Crystal record: Ir4HgTl3 (P4/mmm)

Ir4HgTl3 was modelled from Ir4ZnGa3 (P4/mmm) by replacing Zn by Hg, then replacing Ga by Tl.

We optimised the atoms and lattice with plane-wave r2SCAN in VASP, keeping the symmetry. We then ran the hybrid HSE06 (VASP) on the result. For comparison we relaxed it with PBEsol (Quantum ESPRESSO) and the machine-learned potential MACE-MPA-0.

Computing times, on virtual CPUs of a shared Intel Xeon server
Method | k-points | One run
r2SCAN (VASP) | 9×9×6 | not given
r2SCAN (GPAW) | 9×9×6 | 3.1 min on 8 CPUs
PBEsol (Quantum ESPRESSO) | 9×9×6 | not given
SCAN (VASP) | 9×9×6 | not given
SCAN+rVV10 (VASP) | 9×9×6 | not given
HSE06 (VASP) | 8×8×6 | not given
MACE-MPA-0 | n/a | under 1 s on 1 CPU
One run is the wall time to compute the 8-atom cell from scratch, at fixed geometry with those k-points, plus any analysis of its bands, orbitals and charges, which differs between methods. HSE06 (VASP) takes its exact exchange from every second k-point along each axis.

HSE06 tends to make a metal's bands too wide and its moments too large, so a GGA is often nearer to measurement. The density of states is a broadened average over interpolated bands, and can be 20% or more from the value at the Fermi level itself.

Property | Method and value
Formation energy (eV/atom) | r2SCAN gives 0.582, PBEsol gives 0.565, MACE-MPA-0 gives 0.598
Volume per atom (Å³) | r2SCAN gives 17.74, PBEsol gives 17.28, MACE-MPA-0 gives 18.01
Bulk modulus (GPa) | MACE-MPA-0 gives 163
Density of states at E_F (states/eV per atom) | r2SCAN gives 0.47, HSE06 gives 0.30, PBEsol gives 0.50

It has no band gap in r2SCAN, and the states at the Fermi level are mainly Ir d. It has none in HSE06 either. With 12×12×8 k-points in place of 9×9×6, r2SCAN gives a density of states at E_F of 0.43 states/eV per atom. SCAN+rVV10 in the program VASP disagrees on the formation energy, giving 0.757 eV/atom.

At 0 K, MACE-MPA-0 finds no imaginary vibration in a supercell of 32 atoms. In r2SCAN it is unstable against its elements.

Tetragonal, P4/mmm (No. 123), with a = 4.397 Å, c = 7.340 Å
Hg 1a (0, 0, 0)
Tl 1b (0, 0, 1/2), 1c (1/2, 1/2, 0), 1d (1/2, 1/2, 1/2)
Ir 4i (0, 1/2, 0.251)